Relaxed structures: CuGaI4

In CuGaI4, one Cu atom in 5 was replaced by Ni, Zn or Cd. All runs used one cell of 30 atoms, in which the atoms and the lattice relaxed.

CuGaI4 (I-4), relaxed in PBEsol (VASP):
{"group": "I-4", "cell": {"a": 6.136, "c": 11.331}, "sites": [["Cu", "2b", 0, 0, 0.5], ["Ga", "2c", 0, 0.5, 0.25], ["I", "8g", 0.2442, 0.2546, 0.1211]]}

Ni substituting for Cu in CuGaI4 (I-4), 1 in 5, spin-polarized, relaxed in PBEsol (VASP):
{"group": "I-4", "cell": {"a": 13.826, "c": 11.155}, "sites": [["Cu", "8g", 0.0982, 0.7017, 0.001], ["Ga", "2d", 0, 0.5, 0.75], ["Ga", "8g", 0.0996, 0.1996, 0.2544], ["I", "8g", 0.0468, 0.8501, 0.1248], ["I", "8g", 0.0493, 0.3524, 0.8778], ["I", "8g", 0.0517, 0.3489, 0.3797], ["I", "8g", 0.0565, 0.8506, 0.6091], ["I", "8g", 0.2451, 0.2463, 0.1218], ["Ni", "2b", 0, 0, 0.5]]}

Zn substituting for Cu in CuGaI4 (I-4), 1 in 5, relaxed in PBEsol (VASP):
{"group": "I-4", "cell": {"a": 13.516, "c": 11.549}, "sites": [["Cu", "8g", 0.1, 0.3011, 0.0008], ["Ga", "2c", 0, 0.5, 0.25], ["Ga", "8g", 0.0982, 0.7948, 0.7533], ["I", "8g", 0.0474, 0.6474, 0.6209], ["I", "8g", 0.0477, 0.1535, 0.3742], ["I", "8g", 0.0501, 0.149, 0.8812], ["I", "8g", 0.0515, 0.6498, 0.1232], ["I", "8g", 0.2462, 0.7507, 0.3756], ["Zn", "2b", 0, 0, 0.5]]}

Cd substituting for Cu in CuGaI4 (I-4), 1 in 5, relaxed in PBEsol (VASP) (doubtful):
{"group": "I-4", "cell": {"a": 13.588, "c": 11.616}, "sites": [["Cd", "2b", 0, 0, 0.5], ["Cu", "8g", 0.1011, 0.3021, 0], ["Ga", "2c", 0, 0.5, 0.25], ["Ga", "8g", 0.1019, 0.7927, 0.7578], ["I", "8g", 0.0469, 0.151, 0.8832], ["I", "8g", 0.0484, 0.649, 0.623], ["I", "8g", 0.0496, 0.6479, 0.1216], ["I", "8g", 0.0502, 0.1616, 0.3637], ["I", "8g", 0.2436, 0.7531, 0.3798]]}
